Relaxed structures: Pd2Au6Al

Films of Pd2Au6Al with (110) faces were cut to different thicknesses. Each has the bulk's composition, and bare surfaces. Indices refer to the conventional cell of the ordered crystal (C2/m). The in-plane lattice was held at the bulk's, and all atoms relaxed.

The (110) surface of Pd2Au6Al (C2/m), 5.8 Å film, relaxed in PBEsol:
18
Lattice="7.0831 0.0473 0 -1.1847 7.175 0 0 0 18.5366" pbc="T T F"
Pd 4.408 6.824 6.866
Au -0.608 4.84 7.181
Au 1.803 3.659 7.344
Au 3.967 1.935 7.464
Au 6.644 2.163 7.547
Au 1.77 6.443 7.947
Al -0.755 6.975 8.349
Au 4.094 4.639 8.443
Pd 1.874 1.597 9.134
Pd 5.222 0.346 9.403
Au 1.817 4.479 10.094
Al 6.665 2.143 10.188
Au 4.141 2.675 10.589
Au -0.733 6.955 10.99
Au 1.944 7.184 11.072
Au 4.108 5.459 11.193
Au -0.564 4.231 11.356
Pd 1.503 2.294 11.67

The (110) surface of Pd2Au6Al (C2/m), 5.8 Å film, relaxed in r2SCAN:
18
Lattice="7.1844 0.014 0 -1.2356 7.2049 0 0 0 18.5366" pbc="T T F"
Pd 4.423 6.851 6.829
Au -0.666 4.9 7.163
Au 1.761 3.673 7.343
Au 3.973 1.927 7.445
Au 6.672 2.185 7.585
Au 1.72 6.476 7.9
Al -0.818 7.066 8.278
Au 4.092 4.64 8.393
Pd 1.875 1.596 9.145
Pd 5.313 0.32 9.392
Au 1.86 4.481 10.144
Al 6.77 2.056 10.258
Au 4.233 2.645 10.636
Au -0.719 6.937 10.951
Au 1.979 7.195 11.092
Au 4.191 5.448 11.194
Au -0.566 4.208 11.374
Pd 1.529 2.271 11.708

The (110) surface of Pd2Au6Al (C2/m), 8.7 Å film, relaxed in PBEsol:
27
Lattice="7.0831 0.0473 0 -1.1847 7.175 0 0 0 21.4453" pbc="T T F"
Pd 4.177 6.83 6.796
Au -0.581 5.21 7.033
Au 1.778 3.805 7.386
Au 4.001 1.99 7.513
Al 0.264 0.42 7.836
Au 1.688 6.556 8.003
Au 6.465 2.825 8.467
Au 4.173 4.693 8.463
Pd 1.878 1.698 9.191
Pd 5.223 0.275 9.426
Au -0.61 5.986 9.909
Au 1.766 4.383 10.132
Au 4.204 2.683 10.426
Al 0.008 1.264 10.723
Au 1.711 7.067 11.019
Au 4.149 5.368 11.313
Au -0.558 3.717 11.536
Pd 1.877 2.3 12.019
Pd 5.222 0.878 12.254
Au 1.743 5.058 12.982
Au -0.55 6.926 12.978
Au 4.227 3.195 13.443
Al -0.247 2.108 13.609
Au 3.099 0.586 13.932
Au 4.137 5.946 14.06
Au -0.587 4.494 14.412
Pd 1.738 2.92 14.649

The (110) surface of Pd2Au6Al (C2/m), 11.6 Å film, relaxed in PBEsol:
36
Lattice="7.0831 0.0473 0 -1.1847 7.175 0 0 0 24.3541" pbc="T T F"
Pd 4.176 6.887 6.834
Au -0.585 5.267 7.059
Au 1.773 3.817 7.399
Au 4.031 2.034 7.565
Al 0.249 0.491 7.873
Au 1.693 6.574 8.048
Au 4.156 4.736 8.48
Au 6.484 2.914 8.571
Pd 1.894 1.712 9.216
Pd 5.214 0.305 9.472
Au -0.633 5.933 9.873
Au 1.781 4.381 10.141
Au 4.238 2.734 10.442
Al 0.002 1.266 10.744
Au 1.702 7.047 11.029
Au 4.143 5.415 11.378
Au -0.506 3.698 11.649
Pd 1.937 2.289 12.044
Pd 5.167 0.919 12.31
Au -0.657 6.637 12.705
Au 1.777 4.968 12.976
Au 4.217 3.335 13.325
Al 0.019 1.894 13.61
Au 2.866 0.474 13.912
Au 4.138 6.002 14.213
Au -0.531 4.403 14.482
Pd 1.89 2.902 14.883
Pd 5.21 1.495 15.138
Au 0.62 0.294 15.784
Au 1.764 5.647 15.875
Au 4.226 3.809 16.307
Al -0.228 2.669 16.481
Au 3.073 1.174 16.789
Au 4.146 6.566 16.955
Au -0.579 5.068 17.295
Pd 1.744 3.495 17.52

The (110) surface of Pd2Au6Al (C2/m), 11.6 Å film, relaxed in r2SCAN:
36
Lattice="7.1844 0.014 0 -1.2356 7.2049 0 0 0 24.3541" pbc="T T F"
Pd 4.225 6.88 6.777
Au -0.668 5.155 7.001
Au 1.736 3.799 7.38
Au 3.966 1.979 7.479
Al 0.309 0.307 7.841
Au 1.647 6.576 7.919
Au 6.527 2.636 8.234
Au 4.16 4.699 8.431
Pd 1.859 1.663 9.198
Pd 5.305 0.251 9.429
Au -0.639 5.958 9.909
Au 1.797 4.365 10.148
Au 4.27 2.684 10.393
Al -0.044 1.28 10.697
Au 1.746 7.067 11.019
Au 4.194 5.399 11.365
Au -0.557 3.667 11.61
Pd 1.905 2.254 12.042
Pd 5.286 0.93 12.312
Au -0.672 6.709 12.744
Au 1.761 4.99 12.989
Au 4.209 3.323 13.335
Al 0.051 1.891 13.657
Au 2.921 0.5 13.962
Au 4.158 6.024 14.206
Au -0.59 4.417 14.445
Pd 1.885 2.934 14.926
Pd 5.332 1.522 15.156
Au 1.795 5.69 15.923
Au 0.664 0.548 16.12
Au 4.308 3.814 16.435
Al -0.303 2.864 16.513
Au 3.225 1.205 16.875
Au 4.219 6.59 16.974
Au -0.561 5.22 17.353
Pd 1.73 3.51 17.577
